Relaxed structures: TaNbMoMn

In TaNbMoMn, a fraction x of the Mo atoms was replaced by W. Every composition used one cell of 12 atoms with 3 of these sites, and the atoms and the lattice relaxed.

TaNbMoMn (Imm2), relaxed in r2SCAN:
{"group": "Imm2", "cell": {"a": 4.439, "b": 4.44, "c": 6.274}, "sites": [["Mn", "2b", 0, 0.5, 0.25], ["Mo", "2b", 0, 0.5, 0.75], ["Nb", "2a", 0, 0, 0.5], ["Ta", "2a", 0, 0, 0]]}

TaNbMoMn (Imm2), relaxed in PBEsol:
{"group": "Imm2", "cell": {"a": 4.408, "b": 4.411, "c": 6.232}, "sites": [["Mn", "2b", 0, 0.5, 0.75], ["Mo", "2b", 0, 0.5, 0.25], ["Nb", "2a", 0, 0, 0.4999], ["Ta", "2a", 0, 0, 0]]}

TaNbMoMn (started in Imm2), relaxed in r2SCAN+rVV10:
{"group": "I-4m2", "cell": {"a": 4.428, "c": 6.258}, "sites": [["Mn", "2d", 0, 0.5, 0.75], ["Mo", "2c", 0, 0.5, 0.25], ["Nb", "2a", 0, 0, 0], ["Ta", "2b", 0, 0, 0.5]]}

TaNbMoMn (Imm2), relaxed in HSE06:
{"group": "Imm2", "cell": {"a": 4.429, "b": 4.431, "c": 6.262}, "sites": [["Mn", "2b", 0, 0.5, 0.25], ["Mo", "2b", 0, 0.5, 0.75], ["Nb", "2a", 0, 0, 0.5], ["Ta", "2a", 0, 0, 0]]}

Ta3Nb3Mo2WMn3 (Imm2), relaxed in PBEsol:
{"group": "Imm2", "cell": {"a": 4.416, "b": 13.236, "c": 6.239}, "sites": [["Mn", "2b", 0, 0.5, 0.2499], ["Mn", "4d", 0, 0.1662, 0.25], ["Mo", "4d", 0, 0.1669, 0.75], ["Nb", "2a", 0, 0, 0.5009], ["Nb", "4d", 0, 0.3329, 0.4995], ["Ta", "2a", 0, 0, 0.9988], ["Ta", "4d", 0, 0.3329, 0.0007], ["W", "2b", 0, 0.5, 0.75]]}

Ta3Nb3Mo2WMn3 (Imm2), relaxed in r2SCAN+rVV10:
{"group": "Imm2", "cell": {"a": 4.434, "b": 13.292, "c": 6.264}, "sites": [["Mn", "2b", 0, 0.5, 0.2499], ["Mn", "4d", 0, 0.1662, 0.25], ["Mo", "4d", 0, 0.1669, 0.75], ["Nb", "2a", 0, 0, 0.5009], ["Nb", "4d", 0, 0.333, 0.4995], ["Ta", "2a", 0, 0, 0.9989], ["Ta", "4d", 0, 0.3329, 0.0005], ["W", "2b", 0, 0.5, 0.75]]}

Ta3Nb3Mo2WMn3 (Imm2), relaxed in HSE06:
{"group": "Imm2", "cell": {"a": 4.434, "b": 13.308, "c": 6.271}, "sites": [["Mn", "2b", 0, 0.5, 0.7501], ["Mn", "4d", 0, 0.1663, 0.7499], ["Mo", "4d", 0, 0.167, 0.25], ["Nb", "2a", 0, 0, 0.4989], ["Nb", "4d", 0, 0.3329, 0.5005], ["Ta", "2a", 0, 0, 0.0015], ["Ta", "4d", 0, 0.3328, 0.9993], ["W", "2b", 0, 0.5, 0.25]]}

Ta3Nb3MoW2Mn3 (Imm2), relaxed in PBEsol:
{"group": "Imm2", "cell": {"a": 4.421, "b": 13.249, "c": 6.247}, "sites": [["Mn", "2a", 0, 0, 0.25], ["Mn", "4d", 0, 0.3329, 0.2499], ["Mo", "2a", 0, 0, 0.75], ["Nb", "2b", 0, 0.5, 0.4989], ["Nb", "4d", 0, 0.1662, 0.5004], ["Ta", "2b", 0, 0.5, 0.0013], ["Ta", "4d", 0, 0.1662, 0.9994], ["W", "4d", 0, 0.3335, 0.75]]}

TaNbWMn (Imm2), relaxed in r2SCAN:
{"group": "Imm2", "cell": {"a": 4.45, "b": 4.455, "c": 6.295}, "sites": [["Mn", "2b", 0, 0.5, 0.25], ["Nb", "2a", 0, 0, 0.5001], ["Ta", "2a", 0, 0, 0], ["W", "2b", 0, 0.5, 0.75]]}

TaNbWMn (Imm2), relaxed in PBEsol:
{"group": "Imm2", "cell": {"a": 4.421, "b": 4.426, "c": 6.254}, "sites": [["Mn", "2b", 0, 0.5, 0.75], ["Nb", "2a", 0, 0, 0.4999], ["Ta", "2a", 0, 0, 0.0001], ["W", "2b", 0, 0.5, 0.25]]}

TaNbWMn (Imm2), relaxed in r2SCAN+rVV10:
{"group": "Imm2", "cell": {"a": 4.438, "b": 4.443, "c": 6.278}, "sites": [["Mn", "2b", 0, 0.5, 0.75], ["Nb", "2a", 0, 0, 0.4999], ["Ta", "2a", 0, 0, 0], ["W", "2b", 0, 0.5, 0.25]]}

TaNbWMn (Imm2), relaxed in HSE06:
{"group": "Imm2", "cell": {"a": 4.444, "b": 4.449, "c": 6.287}, "sites": [["Mn", "2b", 0, 0.5, 0.25], ["Nb", "2a", 0, 0, 0.5001], ["Ta", "2a", 0, 0, 0.9999], ["W", "2b", 0, 0.5, 0.75]]}
